Magnetic moments of W6Mo4Ni5 (P42/mnm)

The starting structure is that of W2Os (P42/mnm), with Os replaced by Ni, and the W on one of its sites replaced by Mo.

VASP relaxed the atoms and the lattice in PBE, with PBE PAW potentials (Ni_pv, Mo_pv, W_sv), a 520 eV cutoff, Gaussian smearing of 0.1 eV and 3×3×6 k-points along the computed cell's own vectors. The spins are collinear and spin–orbit coupling is left out, so no moment has an orbital part. An atom's moment is the part within a sphere round it, so the atoms' moments needn't add up to the cell's.

Computing times, on virtual CPUs of a shared Intel Xeon server
Method | k-points | Work | Runs | Total CPU time
PBE (VASP) | 3×3×6 | 1 cell of 30 atoms, relaxed | 4 | 8.7 h
A total includes any relaxation, mostly from another method's geometry, and further runs for band edges, spin states, other properties or references, whose cells and meshes can differ.

The PBE formation energy is against the pure elements, each relaxed by the same method, and has no fitted corrections. In a test on known compounds, such values lay typically 0.05 eV per atom from measured enthalpies, and over 0.18 in one case of ten.

The crystal is tetragonal, P42/mnm (No. 136), with a = 9.282 Å, c = 4.944 Å. These and the sites are of the conventional cell, and the computed one has 30 atoms.

Element | Site | Position | Spin moment in PBE (μB)
Ni | 2a | 0, 0, 0 | 0.00
Ni | 8i | 0.0680, 0.7440, 0 | 0.00
Mo | 8i | 0.1274, 0.4625, 0 | 0.00
W | 4f | 0.3976, 0.3976, 0 | 0.00
W | 8j | 0.1819, 0.1819, 0.2491 | 0.00

Property | Method and value
Net spin moment of the 30-atom cell | PBE gives 0.00 μB
Formation energy | PBE gives 0.040 eV/atom
Volume | PBE gives 14.20 Å³ per atom

In PBE the state given has no atom with a moment of 0.1 μB or more, and no gap or one of under 0.1 eV. Its spins started with sizes of 1.5 μB on Ni. The crystal was first relaxed from a start with parallel spins, and two other patterns of signs were then tried at that geometry. Both ended with much the same moments as the first. An order that wasn't tried may lie lower. The relaxation kept the symmetry of the atoms and their starting spins. Any distortions of under 0.02 Å were then averaged out.

As the formation energy is positive, the crystal is unstable against its elements in this method.